Relaxed structures: Cr3Si

In Cr3Si, a fraction x of the Si atoms was replaced by Sn. Every composition used one cell of 16 atoms with 4 of these sites, and the atoms and the lattice relaxed.

Cr3Si (Pm-3n), relaxed in r2SCAN:
{"group": "Pm-3n", "cell": {"a": 4.48}, "sites": [["Cr", "6c", 0, 0.5, 0.25], ["Si", "2a", 0, 0, 0]]}

Cr3Si (Pm-3n), relaxed in r2SCAN+rVV10:
{"group": "Pm-3n", "cell": {"a": 4.471}, "sites": [["Cr", "6c", 0, 0.5, 0.25], ["Si", "2a", 0, 0, 0]]}

Cr3Si (Pm-3n), relaxed in HSE06:
{"group": "Pm-3n", "cell": {"a": 4.448}, "sites": [["Cr", "6c", 0, 0.5, 0.25], ["Si", "2a", 0, 0, 0]]}

Cr3Si (Pm-3n), relaxed in HISS:
{"group": "Pm-3n", "cell": {"a": 4.421}, "sites": [["Cr", "6c", 0, 0.5, 0.25], ["Si", "2a", 0, 0, 0]]}

Cr12SnSi3 (Fm-3), relaxed in PBEsol:
{"group": "Fm-3", "cell": {"a": 9.075}, "sites": [["Cr", "48h", 0, 0.1299, 0.2588], ["Si", "4b", 0, 0, 0.5], ["Si", "8c", 0.25, 0.25, 0.25], ["Sn", "4a", 0, 0, 0]]}

Cr12SnSi3 (Fm-3), relaxed in r2SCAN+rVV10:
{"group": "Fm-3", "cell": {"a": 9.089}, "sites": [["Cr", "48h", 0, 0.1299, 0.259], ["Si", "4b", 0, 0, 0.5], ["Si", "8c", 0.25, 0.25, 0.25], ["Sn", "4a", 0, 0, 0]]}

Cr12SnSi3 (Fm-3), relaxed in HSE06:
{"group": "Fm-3", "cell": {"a": 9.047}, "sites": [["Cr", "48h", 0, 0.1308, 0.2602], ["Si", "4b", 0, 0, 0.5], ["Si", "8c", 0.25, 0.25, 0.25], ["Sn", "4a", 0, 0, 0]]}

Cr12SnSi3 (Fm-3), relaxed in HISS:
{"group": "Fm-3", "cell": {"a": 8.996}, "sites": [["Cr", "48h", 0, 0.1312, 0.2611], ["Si", "4b", 0, 0, 0.5], ["Si", "8c", 0.25, 0.25, 0.25], ["Sn", "4a", 0, 0, 0]]}

Cr6SnSi (Pm-3), relaxed in r2SCAN (doubtful):
{"group": "Pm-3", "cell": {"a": 4.635}, "sites": [["Cr", "6f", 0, 0.5, 0.2748], ["Si", "1b", 0.5, 0.5, 0.5], ["Sn", "1a", 0, 0, 0]]}

Cr6SnSi (Pm-3), relaxed in PBEsol:
{"group": "Pm-3", "cell": {"a": 4.614}, "sites": [["Cr", "6f", 0, 0.5, 0.2728], ["Si", "1b", 0.5, 0.5, 0.5], ["Sn", "1a", 0, 0, 0]]}

Cr6SnSi (Pm-3), relaxed in r2SCAN+rVV10:
{"group": "Pm-3", "cell": {"a": 4.622}, "sites": [["Cr", "6f", 0, 0.5, 0.2735], ["Si", "1b", 0.5, 0.5, 0.5], ["Sn", "1a", 0, 0, 0]]}

Cr6SnSi (Pm-3), relaxed in HSE06:
{"group": "Pm-3", "cell": {"a": 4.629}, "sites": [["Cr", "6f", 0, 0.5, 0.2917], ["Si", "1b", 0.5, 0.5, 0.5], ["Sn", "1a", 0, 0, 0]]}

Cr6SnSi (Pm-3), relaxed in HISS:
{"group": "Pm-3", "cell": {"a": 4.621}, "sites": [["Cr", "6f", 0, 0.5, 0.3008], ["Si", "1b", 0.5, 0.5, 0.5], ["Sn", "1a", 0, 0, 0]]}

Cr12Sn3Si (Fm-3), relaxed in PBEsol:
{"group": "Fm-3", "cell": {"a": 9.349}, "sites": [["Cr", "48h", 0, 0.2405, 0.382], ["Si", "4b", 0, 0, 0.5], ["Sn", "4a", 0, 0, 0], ["Sn", "8c", 0.25, 0.25, 0.25]]}

Cr12Sn3Si (Fm-3), relaxed in r2SCAN+rVV10:
{"group": "Fm-3", "cell": {"a": 9.366}, "sites": [["Cr", "48h", 0, 0.2404, 0.3815], ["Si", "4b", 0, 0, 0.5], ["Sn", "4a", 0, 0, 0], ["Sn", "8c", 0.25, 0.25, 0.25]]}

Cr12Sn3Si (Fm-3), relaxed in HSE06:
{"group": "Fm-3", "cell": {"a": 9.321}, "sites": [["Cr", "48h", 0, 0.24, 0.382], ["Si", "4b", 0, 0, 0.5], ["Sn", "4a", 0, 0, 0], ["Sn", "8c", 0.25, 0.25, 0.25]]}

Cr12Sn3Si (Fm-3), relaxed in HISS:
{"group": "Fm-3", "cell": {"a": 9.263}, "sites": [["Cr", "48h", 0, 0.24, 0.3814], ["Si", "4b", 0, 0, 0.5], ["Sn", "4a", 0, 0, 0], ["Sn", "8c", 0.25, 0.25, 0.25]]}

Cr3Sn (Pm-3n), relaxed in HISS:
{"group": "Pm-3n", "cell": {"a": 4.693}, "sites": [["Cr", "6c", 0, 0.5, 0.25], ["Sn", "2a", 0, 0, 0]]}
